Relaxed structures: CrNbC2

One point defect at a time was put into CrNbC2: C vacancy; O interstitial. The perfect cell has 28 atoms. Its lattice was held, and the atoms relaxed.

A neutral C vacancy in CrNbC2 (R-3m), 28-atom cell, spin-polarized, relaxed in PBE (VASP):
{"group": "R3", "cell": {"a": 8.208, "c": 14.462}, "sites": [["C", "3a", 0, 0, 0.2462], ["C", "9b", 0.0435, 0.2347, 0.9061], ["C", "9b", 0.0501, 0.2412, 0.4234], ["C", "9b", 0.1435, 0.7157, 0.2447], ["C", "9b", 0.1459, 0.7168, 0.7556], ["Cr", "3a", 0, 0, 0.4994], ["Cr", "9b", 0.0452, 0.233, 0.1655], ["Cr", "9b", 0.1169, 0.7056, 0.5067], ["Nb", "3a", 0, 0, 0.9965], ["Nb", "9b", 0.0452, 0.2471, 0.6619], ["Nb", "9b", 0.1405, 0.7104, 0.0034]]}

A neutral O interstitial in CrNbC2 (R-3m), 28-atom cell, spin-polarized, relaxed in PBE (VASP):
{"group": "R3", "cell": {"a": 8.208, "c": 14.462}, "sites": [["C", "3a", 0, 0, 0.3849], ["C", "3a", 0, 0, 0.9106], ["C", "9b", 0.0432, 0.2382, 0.0551], ["C", "9b", 0.0502, 0.2399, 0.5665], ["C", "9b", 0.1138, 0.7205, 0.3805], ["C", "9b", 0.1455, 0.7184, 0.8981], ["Cr", "3a", 0, 0, 0.621], ["Cr", "9b", 0.0522, 0.2362, 0.3139], ["Cr", "9b", 0.1444, 0.7086, 0.6475], ["Nb", "3a", 0, 0, 0.146], ["Nb", "9b", 0.0487, 0.2449, 0.8142], ["Nb", "9b", 0.1464, 0.7187, 0.1426], ["O", "3a", 0, 0, 0.7528]]}
